Relaxed structures: HfZrC2

Films of HfZrC2 with (110) faces were cut to different thicknesses. Each has the bulk's composition, and bare surfaces. Indices refer to the conventional cell of the ordered crystal (P4/mmm). On the cubic axes of the simpler crystal in which Zr and Hf aren't told apart, (110) is of the type {100}. The in-plane lattice was held at the bulk's, and all atoms relaxed.

The (110) surface of HfZrC2 (P4/mmm), 4.6 Å film, relaxed in PBE (CP2K):
8
Lattice="4.6592 0 0 0 4.662 0 0 0 15.3193" pbc="T T F"
C 0 0 6.548
Zr 0 2.331 6.537
Hf 2.33 0 6.584
C 2.33 2.331 6.566
Hf 2.33 2.331 8.735
Zr 0 0 8.783
C 2.33 0 8.754
C 0 2.331 8.771

The (110) surface of HfZrC2 (P4/mmm), 7.0 Å film, relaxed in PBE (CP2K):
12
Lattice="4.6592 0 0 0 4.662 0 0 0 17.6385" pbc="T T F"
C 0 0 6.512
C 2.33 2.331 6.537
Hf 2.33 0 6.594
Zr 0 2.331 6.556
Zr 0 0 8.819
C 2.33 0 8.819
C 0 2.331 8.819
Hf 2.33 2.331 8.819
Hf 2.33 0 11.044
C 0 0 11.126
Zr 0 2.331 11.083
C 2.33 2.331 11.102

The (110) surface of HfZrC2 (P4/mmm), 9.3 Å film, relaxed in PBE (CP2K):
16
Lattice="4.6592 0 0 0 4.662 0 0 0 19.9578" pbc="T T F"
C 0 0 6.481
Zr 0 2.331 6.539
C 2.33 2.331 6.527
Hf 2.33 0 6.6
Zr 0 0 8.835
C 2.33 0 8.807
C 0 2.331 8.805
Hf 2.33 2.331 8.826
Hf 2.33 0 11.132
Zr 0 2.331 11.123
C 0 0 11.153
C 2.33 2.331 11.151
Zr 0 0 13.419
C 2.33 0 13.431
Hf 2.33 2.331 13.358
C 0 2.331 13.477

The (110) surface of HfZrC2 (P4/mmm), 11.6 Å film, relaxed in PBEsol (Quantum ESPRESSO):
20
Lattice="4.6388 0 0 0 4.6401 0 0 0 22.2771" pbc="T T F"
C 0 0 6.497
C 2.319 2.32 6.522
Hf 2.319 0 6.601
Zr 0 2.32 6.556
Zr 0 0 8.832
C 2.319 0 8.813
C 0 2.32 8.8
Hf 2.319 2.32 8.834
C 0 0 11.139
Hf 2.319 0 11.139
Zr 0 2.32 11.139
C 2.319 2.32 11.139
Zr 0 0 13.445
Hf 2.319 2.32 13.443
C 2.319 0 13.464
C 0 2.32 13.477
Hf 2.319 0 15.676
Zr 0 2.32 15.721
C 0 0 15.78
C 2.319 2.32 15.755

The (110) surface of HfZrC2 (P4/mmm), 11.6 Å film, relaxed in PBE (CP2K):
20
Lattice="4.6592 0 0 0 4.662 0 0 0 22.2771" pbc="T T F"
C 0 0 6.484
Zr 0 2.331 6.533
C 2.33 2.331 6.516
Hf 2.33 0 6.585
Zr 0 0 8.822
C 2.33 0 8.799
C 0 2.331 8.788
Hf 2.33 2.331 8.824
C 0 0 11.139
Hf 2.33 0 11.139
Zr 0 2.331 11.139
C 2.33 2.331 11.139
Zr 0 0 13.455
C 2.33 0 13.478
C 0 2.331 13.489
Hf 2.33 2.331 13.453
Hf 2.33 0 15.692
Zr 0 2.331 15.744
C 0 0 15.793
C 2.33 2.331 15.761
